Relaxed structures: Sc4Ag2CuAl

In Sc4Ag2CuAl, one Ag atom in 8 was replaced by Mg, Zn or Au. All runs used one cell of 32 atoms, in which the atoms and the lattice relaxed.

Mg substituting for Ag in Sc4Ag2CuAl (R-3m), 1 in 8, relaxed in r2SCAN:
{"group": "R3m", "cell": {"a": 9.569, "c": 23.333}, "sites": [["Ag", "3a", 0, 0, 0.2436], ["Ag", "9b", 0.0006, 0.5003, 0.2437], ["Ag", "9b", 0.0017, 0.5008, 0.7553], ["Al", "3a", 0, 0, 0.5004], ["Al", "9b", 0.0049, 0.5025, 0.499], ["Cu", "3a", 0, 0, 0.0012], ["Cu", "9b", 0.173, 0.3459, 0.3363], ["Mg", "3a", 0, 0, 0.7525], ["Sc", "3a", 0, 0, 0.1211], ["Sc", "3a", 0, 0, 0.3704], ["Sc", "3a", 0, 0, 0.6269], ["Sc", "3a", 0, 0, 0.883], ["Sc", "9b", 0.002, 0.501, 0.8805], ["Sc", "9b", 0.0069, 0.5034, 0.1202], ["Sc", "9b", 0.1684, 0.3367, 0.9621], ["Sc", "9b", 0.1692, 0.3384, 0.7032]]}

Mg substituting for Ag in Sc4Ag2CuAl (R-3m), 1 in 8, relaxed in PBEsol:
{"group": "R3m", "cell": {"a": 9.482, "c": 23.146}, "sites": [["Ag", "3a", 0, 0, 0.2434], ["Ag", "9b", 0.0011, 0.5006, 0.7558], ["Ag", "9b", 0.1667, 0.3335, 0.577], ["Al", "3a", 0, 0, 0.5], ["Al", "9b", 0.0041, 0.502, 0.4992], ["Cu", "3a", 0, 0, 0.0006], ["Cu", "9b", 0.1728, 0.3456, 0.3362], ["Mg", "3a", 0, 0, 0.7522], ["Sc", "3a", 0, 0, 0.1208], ["Sc", "3a", 0, 0, 0.3704], ["Sc", "3a", 0, 0, 0.6266], ["Sc", "3a", 0, 0, 0.8824], ["Sc", "9b", 0.0016, 0.5008, 0.8806], ["Sc", "9b", 0.0061, 0.5031, 0.1203], ["Sc", "9b", 0.1682, 0.3364, 0.9621], ["Sc", "9b", 0.1691, 0.3382, 0.7034]]}

Mg substituting for Ag in Sc4Ag2CuAl (R-3m), 1 in 8, relaxed in HSE06:
{"group": "R3m", "cell": {"a": 9.61, "c": 23.453}, "sites": [["Ag", "3a", 0, 0, 0.2455], ["Ag", "9b", 0.0011, 0.5006, 0.2448], ["Ag", "9b", 0.0018, 0.5009, 0.7538], ["Al", "3a", 0, 0, 0.5006], ["Al", "9b", 0.005, 0.5025, 0.4991], ["Cu", "3a", 0, 0, 0.0017], ["Cu", "9b", 0.1722, 0.3443, 0.336], ["Mg", "3a", 0, 0, 0.752], ["Sc", "3a", 0, 0, 0.1224], ["Sc", "3a", 0, 0, 0.3714], ["Sc", "3a", 0, 0, 0.6266], ["Sc", "3a", 0, 0, 0.8821], ["Sc", "9b", 0.0019, 0.5009, 0.8792], ["Sc", "9b", 0.0065, 0.5033, 0.1211], ["Sc", "9b", 0.1682, 0.3364, 0.9612], ["Sc", "9b", 0.1688, 0.3376, 0.7041]]}

Zn substituting for Ag in Sc4Ag2CuAl (R-3m), 1 in 8, relaxed in r2SCAN:
{"group": "R3m", "cell": {"a": 9.517, "c": 23.288}, "sites": [["Ag", "3a", 0, 0, 0.237], ["Ag", "9b", 0.1713, 0.3427, 0.0913], ["Ag", "9b", 0.1721, 0.3442, 0.5799], ["Al", "3a", 0, 0, 0.4964], ["Al", "9b", 0.1716, 0.3432, 0.8346], ["Cu", "3a", 0, 0, 0.992], ["Cu", "9b", 0.1721, 0.3441, 0.3368], ["Sc", "3a", 0, 0, 0.1137], ["Sc", "3a", 0, 0, 0.3692], ["Sc", "3a", 0, 0, 0.6278], ["Sc", "3a", 0, 0, 0.8735], ["Sc", "9b", 0.0026, 0.5013, 0.372], ["Sc", "9b", 0.1673, 0.3346, 0.9632], ["Sc", "9b", 0.1687, 0.3375, 0.2155], ["Sc", "9b", 0.1707, 0.3414, 0.4545], ["Zn", "3a", 0, 0, 0.7468]]}

Zn substituting for Ag in Sc4Ag2CuAl (R-3m), 1 in 8, relaxed in PBEsol:
{"group": "R3m", "cell": {"a": 9.429, "c": 23.1}, "sites": [["Ag", "3a", 0, 0, 0.7633], ["Ag", "9b", 0.0096, 0.5048, 0.2417], ["Ag", "9b", 0.0116, 0.5058, 0.7536], ["Al", "3a", 0, 0, 0.5038], ["Al", "9b", 0.0106, 0.5053, 0.4987], ["Cu", "3a", 0, 0, 0.0087], ["Cu", "9b", 0.0107, 0.5053, 0.9964], ["Sc", "3a", 0, 0, 0.1271], ["Sc", "3a", 0, 0, 0.3723], ["Sc", "3a", 0, 0, 0.6308], ["Sc", "3a", 0, 0, 0.8868], ["Sc", "9b", 0.0016, 0.5008, 0.3702], ["Sc", "9b", 0.0046, 0.5023, 0.1176], ["Sc", "9b", 0.0082, 0.5041, 0.8787], ["Sc", "9b", 0.168, 0.336, 0.9612], ["Zn", "3a", 0, 0, 0.2531]]}

Zn substituting for Ag in Sc4Ag2CuAl (R-3m), 1 in 8, relaxed in HSE06:
{"group": "R3m", "cell": {"a": 9.564, "c": 23.404}, "sites": [["Ag", "3a", 0, 0, 0.2393], ["Ag", "9b", 0.1705, 0.3411, 0.0895], ["Ag", "9b", 0.1708, 0.3416, 0.5806], ["Al", "3a", 0, 0, 0.497], ["Al", "9b", 0.1703, 0.3406, 0.8345], ["Cu", "3a", 0, 0, 0.9937], ["Cu", "9b", 0.1714, 0.3429, 0.3365], ["Sc", "3a", 0, 0, 0.1163], ["Sc", "3a", 0, 0, 0.3702], ["Sc", "3a", 0, 0, 0.6275], ["Sc", "3a", 0, 0, 0.8743], ["Sc", "9b", 0.0027, 0.5013, 0.3727], ["Sc", "9b", 0.1673, 0.3346, 0.9622], ["Sc", "9b", 0.1682, 0.3365, 0.214], ["Sc", "9b", 0.1701, 0.3401, 0.4551], ["Zn", "3a", 0, 0, 0.7469]]}

Au substituting for Ag in Sc4Ag2CuAl (R-3m), 1 in 8, relaxed in r2SCAN:
{"group": "R3m", "cell": {"a": 9.534, "c": 23.296}, "sites": [["Ag", "3a", 0, 0, 0.2382], ["Ag", "9b", 0.1707, 0.3413, 0.0913], ["Ag", "9b", 0.1715, 0.343, 0.5797], ["Al", "3a", 0, 0, 0.497], ["Al", "9b", 0.1723, 0.3445, 0.835], ["Au", "3a", 0, 0, 0.7494], ["Cu", "3a", 0, 0, 0.9929], ["Cu", "9b", 0.1676, 0.3353, 0.3349], ["Sc", "3a", 0, 0, 0.1145], ["Sc", "3a", 0, 0, 0.3697], ["Sc", "3a", 0, 0, 0.628], ["Sc", "3a", 0, 0, 0.8746], ["Sc", "9b", 0.0006, 0.5003, 0.3717], ["Sc", "9b", 0.1668, 0.3336, 0.9632], ["Sc", "9b", 0.1687, 0.3375, 0.2152], ["Sc", "9b", 0.1696, 0.3393, 0.4542]]}

Au substituting for Ag in Sc4Ag2CuAl (R-3m), 1 in 8, relaxed in HSE06:
{"group": "R3m", "cell": {"a": 9.574, "c": 23.415}, "sites": [["Ag", "3a", 0, 0, 0.2398], ["Ag", "9b", 0.1703, 0.3406, 0.0895], ["Ag", "9b", 0.1707, 0.3414, 0.5809], ["Al", "3a", 0, 0, 0.4972], ["Al", "9b", 0.1715, 0.343, 0.835], ["Au", "3a", 0, 0, 0.7487], ["Cu", "3a", 0, 0, 0.9938], ["Cu", "9b", 0.1678, 0.3357, 0.3348], ["Sc", "3a", 0, 0, 0.1166], ["Sc", "3a", 0, 0, 0.3707], ["Sc", "3a", 0, 0, 0.6275], ["Sc", "3a", 0, 0, 0.8746], ["Sc", "9b", 0.0001, 0.5001, 0.6289], ["Sc", "9b", 0.0014, 0.5007, 0.3726], ["Sc", "9b", 0.1683, 0.3366, 0.2137], ["Sc", "9b", 0.1697, 0.3394, 0.455]]}
